Crystal record: Na2BaCdSb2 (Pmc21)

This crystal was built from K2SrCdSb2 (Pmc21) by replacing K by Na, then replacing Sr by Ba.

PBEsol: plane-wave DFT (our DFT code), gave the structure
HSE06: hybrid DFT (VASP), at the PBEsol geometry
SevenNet-l3i5: machine-learned potential, relaxed for itself
r2SCAN: meta-GGA DFT (our DFT code), relaxed for itself

Computing times, on virtual CPUs of a shared Intel Xeon (Granite Rapids) server
Method | k-points | One run
PBEsol (our DFT code) | 5×3×3 | 51 s on 1 CPU
r2SCAN (our DFT code) | 5×3×3 | 1.7 min on 1 CPU
HSE06 (VASP) | 3×2×2 | not given
SevenNet-l3i5 | n/a | under 1 s on 1 CPU
One run is the wall time to compute the 12-atom cell from scratch, at fixed geometry with those k-points, plus any analysis of its bands, orbitals and charges, which differs between methods.

data_Na2BaCdSb2
_symmetry_space_group_name_H-M 'Pmc21'
_symmetry_Int_Tables_number 26
_cell_length_a 4.859
_cell_length_b 9.034
_cell_length_c 8.309
_cell_angle_alpha 90
_cell_angle_beta 90
_cell_angle_gamma 90
loop_
_atom_site_label
_atom_site_fract_x
_atom_site_fract_y
_atom_site_fract_z
Na1 0.5 0.5701 0.0347
Na2 0 0.6646 0.3578
Ba1 0 0.0634 0.4934
Cd1 0.5 0.1869 0.1477
Sb1 0 0.3468 0.2284
Sb2 0.5 0.1283 0.7836

At 0 K, PBEsol finds no imaginary vibration at the zone centre.

Band gap (eV): PBEsol gives 0.04, HSE06 gives 0.68, r2SCAN gives 0.41
Formation energy (eV/atom): PBEsol gives −0.620, SevenNet-l3i5 gives −0.637
Volume per atom (Å³): PBEsol gives 30.39, SevenNet-l3i5 gives 32.00, r2SCAN gives 31.44
Bulk modulus (GPa): PBEsol gives 30, SevenNet-l3i5 gives 23, r2SCAN gives 29
Shear modulus (GPa): PBEsol gives 14, SevenNet-l3i5 gives 7, r2SCAN gives 14
Debye temperature from elasticity (K): PBEsol gives 179, SevenNet-l3i5 gives 131, r2SCAN gives 183

The PBEsol gap is so narrow that the bands may be crossed or inverted. Local-orbital PBE+D3(BJ) in the program CP2K has no result, as it failed a test of convergence.